Relaxed structures: MgTe

Shear strain was applied to MgTe between [11-20] and [0001]. The strain is the decrease of the right angle between them, in hundredths of a radian. Only the atoms relaxed in the strained cells.

MgTe (P63mc), +1.5% shear strain between [11-20] and [0001], relaxed in r2SCAN (VASP):
{"group": "Cc", "cell": {"a": 4.573, "b": 7.921, "c": 7.454, "beta": 90.86}, "sites": [["Mg", "4a", 0.4988, 0.1667, 0.503], ["Te", "4a", 0.0012, 0.3334, 0.627]]}

MgTe (P63mc), +1.5% shear strain between [11-20] and [0001], relaxed in PBEsol (VASP):
{"group": "Cc", "cell": {"a": 4.562, "b": 7.902, "c": 7.414, "beta": 90.86}, "sites": [["Mg", "4a", 0.4988, 0.1667, 0.5034], ["Te", "4a", 0.0012, 0.3334, 0.6266]]}

MgTe (P63mc), +3% shear strain between [11-20] and [0001], relaxed in r2SCAN (VASP):
{"group": "Cc", "cell": {"a": 4.574, "b": 7.921, "c": 7.454, "beta": 91.72}, "sites": [["Mg", "4a", 0.4976, 0.1669, 0.503], ["Te", "4a", 0.0024, 0.3336, 0.627]]}

MgTe (P63mc), +3% shear strain between [11-20] and [0001], relaxed in PBEsol (VASP):
{"group": "Cc", "cell": {"a": 4.562, "b": 7.902, "c": 7.415, "beta": 91.72}, "sites": [["Mg", "4a", 0.4975, 0.1669, 0.5033], ["Te", "4a", 0.0025, 0.3336, 0.6267]]}

MgTe (P63mc), +4.5% shear strain between [11-20] and [0001], relaxed in r2SCAN (VASP):
{"group": "Cc", "cell": {"a": 4.574, "b": 7.921, "c": 7.455, "beta": 92.58}, "sites": [["Mg", "4a", 0.4964, 0.1671, 0.5029], ["Te", "4a", 0.0036, 0.3339, 0.6271]]}

MgTe (P63mc), +4.5% shear strain between [11-20] and [0001], relaxed in PBEsol (VASP):
{"group": "Cc", "cell": {"a": 4.563, "b": 7.902, "c": 7.416, "beta": 92.58}, "sites": [["Mg", "4a", 0.4963, 0.1672, 0.5033], ["Te", "4a", 0.0037, 0.3339, 0.6267]]}
